Computed properties of Ti2V3Al (Amm2)

Ti2V3Al was derived from V5Al (Cmmm) by replacing 40% of the V by Ti in an ordered pattern.

How was it computed?
Structure relaxed by r2SCAN in a DFT program. Relaxed separately: PBEsol and the machine-learned potential PET-MAD-S 1.6.

Computing times, on virtual CPUs of a shared AMD EPYC server
Method | k-points | One run
r2SCAN | 10×10×13 | 1.8 min on 1 CPU
PBEsol | 10×10×13 | 56 s on 1 CPU
PET-MAD-S 1.6 | n/a | under 1 s on 1 CPU
One run is the wall time to compute the 6-atom cell from scratch, at fixed geometry with those k-points, plus any analysis of its bands, orbitals and charges, which differs between methods.

The density of states is a broadened average over interpolated bands, and can be 20% or more from the value at the Fermi level itself.

Where are the atoms?
Orthorhombic, Amm2 (No. 38), with a = 3.078 Å, b = 4.491 Å, c = 12.918 Å
Al 2b (1/2, 0, 0.5092)
Ti 2a (0, 0, 0.9967), 2a (0, 0, 0.3253)
V 2a (0, 0, 0.6805), 2b (1/2, 0, 0.1646), 2b (1/2, 0, 0.8237)

What does the calculation predict?
Property | r2SCAN | PBEsol | PET-MAD-S 1.6
Formation energy (eV/atom) | −0.110 | −0.089 | −0.098
Volume per atom (Å³) | 14.88 | 14.51 | 14.93
Bulk modulus (GPa) | 145 | 145 | 126
Density of states within 0.4 eV of E_F (states/eV per atom) | 1.24 | 1.32 | n/a
Shear modulus (GPa) | 57 | 49 | 40
Debye temperature from elasticity (K) | 453 | 420 | 380

It has no band gap in r2SCAN, and the states at the Fermi level are mainly V d and Ti d.

What is known of its stability?
At 0 K, PBEsol finds no imaginary vibration at the zone centre.